PdAu7 (Cmmm)

The starting structure is that of Au (Fm-3m), with 1/8 of the Au replaced by Pd in one ordered arrangement.

How was it computed?
The geometry is from PBEsol (GPAW, 550 eV cutoff) under symmetry constraints. Values from the machine-learned potential PET-OMAD-S follow a separate relaxation.

Computing times, on virtual CPUs of a shared server
Method | k-points | One run
PBEsol (GPAW) | 6×6×12 | 2.6 min on 8 CPUs
PET-OMAD-S | n/a | under 1 s on 1 CPU
One run is the wall time to compute the 8-atom cell from scratch, at fixed geometry with those k-points, plus any analysis of its bands, orbitals and charges, which differs between methods.

The density of states is a broadened average over interpolated bands, and can be 20% or more from the value at the Fermi level itself. The k-mesh alone can make changes of about 3% in the density of states, so its trend here is hardly resolved.

Where are the atoms?
data_PdAu7
_symmetry_space_group_name_H-M 'Cmmm'
_symmetry_Int_Tables_number 65
_cell_length_a 5.781
_cell_length_b 16.149
_cell_length_c 2.9
_cell_angle_alpha 90
_cell_angle_beta 90
_cell_angle_gamma 90
loop_
_atom_site_label
_atom_site_fract_x
_atom_site_fract_y
_atom_site_fract_z
Pd1 0 0.5 0.5
Au1 0.2541 0.1228 0
Au2 0 0 0.5
Au3 0 0.2488 0.5

What does the calculation predict?
Property | Method and value
Formation energy (eV/atom) | PBEsol gives −0.033, PET-OMAD-S gives −0.037
Volume per atom (Å³) | PBEsol gives 16.92, PET-OMAD-S gives 16.59
Bulk modulus (GPa) | PET-OMAD-S gives 167
Density of states at E_F (states/eV per atom) | PBEsol gives 0.33

It has no band gap in PBEsol.

What is known of its stability?
At 0 K, PET-OMAD-S finds no imaginary vibration in a supercell of 32 atoms.